Relaxed structures: Ga4As3Sb

In Ga4As3Sb, every Ga atom was replaced by Al or In. Each began in the structure of Ga4As3Sb, and the atoms and the lattice relaxed within its symmetry.

Ga4As3Sb (Amm2), relaxed in PBE+D3 (GPAW):
{"group": "Amm2", "cell": {"a": 4.132, "b": 8.271, "c": 11.683}, "sites": [["As", "2b", 0.5, 0, 0.8745], ["As", "4d", 0, 0.2496, 0.125], ["Ga", "2a", 0, 0, 0.5095], ["Ga", "2a", 0, 0, 0.999], ["Ga", "4e", 0.5, 0.2413, 0.7461], ["Sb", "2b", 0.5, 0, 0.3748]]}

Ga4As3Sb (Amm2), relaxed in r2SCAN (GPAW):
{"group": "Amm2", "cell": {"a": 4.1, "b": 8.198, "c": 11.58}, "sites": [["As", "2b", 0.5, 0, 0.8744], ["As", "4d", 0, 0.2498, 0.1251], ["Ga", "2a", 0, 0, 0.5092], ["Ga", "2a", 0, 0, 0.999], ["Ga", "4e", 0.5, 0.2415, 0.746], ["Sb", "2b", 0.5, 0, 0.3751]]}

Al4As3Sb (Amm2), relaxed in PBE+D3 (GPAW):
{"group": "Amm2", "cell": {"a": 4.119, "b": 8.241, "c": 11.642}, "sites": [["Al", "2a", 0, 0, 0.5106], ["Al", "2a", 0, 0, 0.9988], ["Al", "4e", 0.5, 0.2401, 0.7454], ["As", "2b", 0.5, 0, 0.8749], ["As", "4d", 0, 0.2486, 0.1251], ["Sb", "2b", 0.5, 0, 0.3746]]}
